Relaxed structures: Co3PtPd2

Films of Co3PtPd2 with (100) faces were cut to different thicknesses. Each has the bulk's composition, and bare surfaces. Indices refer to the conventional cell of the ordered crystal (C2/m). The in-plane lattice was held at the bulk's, and all atoms relaxed.

The (100) surface of Co3PtPd2 (C2/m), 5.5 Å film, spin-polarized, relaxed in r2SCAN:
6
Lattice="2.6802 0 0 0 5.4614 0 0 0 16.6895" pbc="T T F"
Pd 0 2.627 6.47
Co 0 0.113 6.672
Co 1.34 1.407 8.345
Pt 1.34 4.137 8.345
Co 0 2.701 10.018
Pd 0 0.186 10.22

The (100) surface of Co3PtPd2 (C2/m), 10.9 Å film, spin-polarized, relaxed in r2SCAN:
12
Lattice="2.6802 0 0 0 5.4614 0 0 0 22.1561" pbc="T T F"
Pd 0 2.607 6.442
Co 0 0.149 6.867
Pt 1.34 4.05 8.339
Co 1.34 1.502 8.393
Pd 0 0.154 10.159
Co 0 2.738 10.226
Co 1.34 1.482 11.93
Pd 1.34 4.066 11.997
Pt 0 0.17 13.817
Co 0 2.718 13.763
Co 1.34 4.071 15.289
Pd 1.34 1.613 15.714

The (100) surface of Co3PtPd2 (C2/m), 16.4 Å film, spin-polarized, relaxed in r2SCAN:
18
Lattice="2.6802 0 0 0 5.4614 0 0 0 27.6227" pbc="T T F"
Pd 0 2.615 6.476
Co 0 0.147 6.887
Co 1.34 1.502 8.413
Pt 1.34 4.059 8.377
Pd 0 0.175 10.201
Co 0 2.723 10.241
Co 1.34 1.486 12.031
Pd 1.34 4.05 11.977
Pt 0 0.083 13.811
Co 0 2.813 13.811
Pd 1.34 1.577 15.646
Co 1.34 4.141 15.592
Co 0 2.904 17.381
Pd 0 5.451 17.422
Pt 1.34 1.568 19.246
Co 1.34 4.125 19.209
Co 0 0.019 20.735
Pd 0 3.012 21.146

The (100) surface of Co3PtPd2 (C2/m), 21.9 Å film, spin-polarized, relaxed in r2SCAN:
24
Lattice="2.6802 0 0 0 5.4614 0 0 0 33.0893" pbc="T T F"
Pd 0 2.629 6.507
Co 0 0.16 6.917
Co 1.34 1.517 8.444
Pt 1.34 4.073 8.409
Pd 0 0.189 10.229
Co 0 2.739 10.279
Pd 1.34 4.071 12.013
Co 1.34 1.502 12.052
Co 0 2.808 13.828
Pt 0 0.107 13.85
Co 1.34 4.14 15.587
Pd 1.34 1.61 15.694
Pd 0 5.423 17.395
Co 0 2.893 17.503
Pt 1.34 1.464 19.239
Co 1.34 4.226 19.261
Co 0 0.07 21.037
Pd 0 2.962 21.076
Co 1.34 4.294 22.81
Pd 1.34 1.383 22.86
Co 0 0.055 24.645
Pt 0 2.961 24.68
Co 1.34 1.411 26.172
Pd 1.34 4.404 26.582
